Crystal record: MnVNP (Cc)

The starting structure is that of MoN (P6_3mc), with Mo replaced by equal parts of V and Mn and half of the N replaced by P in one ordered arrangement.

The geometry is from PBEsol (GPAW, 850 eV cutoff) under symmetry constraints. Values from the machine-learned potential MACE-MPA-0 follow a separate relaxation.

Computing times, on virtual CPUs of a shared server
Method | k-points | One run
PBEsol (GPAW) | 5×5×6 | 4.8 min on 8 CPUs
r2SCAN (VASP) | 5×5×6 | not given
MACE-MPA-0 | n/a | under 1 s on 1 CPU
One run is the wall time to compute the 16-atom cell from scratch, at fixed geometry with those k-points, plus any analysis of its bands, orbitals and charges, which differs between methods.

The density of states is a broadened average over interpolated bands, and can be 20% or more from the value at the Fermi level itself. The properties listed below are for a state with no moment on Mn. The formation energy's elemental references include antiferromagnetic fcc Mn and orthorhombic P. A review of the runs doubts the density of states, as the average over energy may be far from the value at the Fermi level itself, and can even change the other way.

Formation energy (eV/atom): PBEsol gives −0.607, MACE-MPA-0 gives −0.520
Volume per atom (Å³): PBEsol gives 10.78, MACE-MPA-0 gives 11.35
Bulk modulus (GPa): MACE-MPA-0 gives 126
Density of states within 0.4 eV of E_F (states/eV per atom): PBEsol gives 0.78

It has no band gap in PBEsol, and the states at the Fermi level are mainly Mn d and V d. In VASP, PBEsol gives a formation energy of −0.657 eV/atom. Local-orbital LDA in the program SIESTA disagrees on the formation energy, giving −0.859 eV/atom.

At 0 K, MACE-MPA-0 finds no imaginary vibration in a supercell of 32 atoms.

The crystal is monoclinic, Cc (No. 9), with a = 6.501 Å, b = 10.114 Å, c = 5.248 Å, β = 90.7°. Its sites are N 4a (0.261, 0.5834, 0.241), 4a (0.001, 0.1511, 0.708); P 4a (0.264, 0.0923, 0.250), 4a (0.480, 0.1866, 0.704); V 4a (0.063, 0.4928, 0.485), 4a (0.465, 0.4856, 0.471); Mn 4a (0.284, 0.2853, 0.024), 4a (0.182, 0.7433, 0.044).